Monoclinic K2Hg3Pb2S8 from first principles

K2Hg3Pb2S8 was derived from K2Hg3Ge2S8 (C2) by replacing Ge by Pb.

How was it computed?
Structure relaxed by PBEsol in the program Quantum ESPRESSO. Also run on that structure: the hybrid PBE0@PBE (GPAW). Relaxed separately: the machine-learned potential PET-OMat-S.

Computing times, on virtual CPUs of a shared server
Method | k-points | One run
PBEsol (Quantum ESPRESSO) | 4×4×3 | 7.6 min on 8 CPUs
r2SCAN+D3(BJ) (VASP) | 4×4×3 | not given
PBE0@PBE (GPAW) | 2×2×2 | not given
PET-OMat-S | n/a | under 1 s on 1 CPU
One run is the wall time to compute the 15-atom cell from scratch, at fixed geometry with those k-points, plus any analysis of its bands, orbitals and charges, which differs between methods.

Spin-orbit coupling is left out of the properties listed below, though the crystal holds Hg and Pb. The formation energy's elemental references include the S8 molecule.

What does the calculation predict?
Band gap (eV): PBEsol gives 0.80, PBE0@PBE gives 2.26
Formation energy (eV/atom): PBEsol gives −0.393, PET-OMat-S gives −0.376
Volume per atom (Å³): PBEsol gives 28.35, PET-OMat-S gives 31.01
Bulk modulus (GPa): PET-OMat-S gives 14

In PBEsol the gap is indirect; the valence edge is mainly S p. r2SCAN+D3(BJ) in the program VASP disagrees on the formation energy, giving −0.536 eV/atom.

What is known of its stability?
At 0 K, PET-OMat-S finds no imaginary vibration in a supercell of 60 atoms.

Where are the atoms?
The crystal is monoclinic (C2). Its primitive cell in POSCAR format:
K2Hg3Pb2S8
1.0
5.0035 -4.282 0.1302
5.0035 4.282 0.1302
-0.4947 0 9.9127
S K Pb Hg
8 2 2 3
Direct
0.264 0.2733 0.9509
0.7267 0.736 0.0491
0.8516 0.199 0.2628
0.801 0.1484 0.7372
0.3825 0.7325 0.7441
0.2599 0.2641 0.5359
0.7359 0.7401 0.4641
0.2675 0.6175 0.2559
0.9307 0.6145 0.7586
0.3855 0.0693 0.2414
0.9005 0.5732 0.2583
0.4268 0.0995 0.7417
0.489 0.511 0
0.8314 0.1686 0.5
0.411 0.589 0.5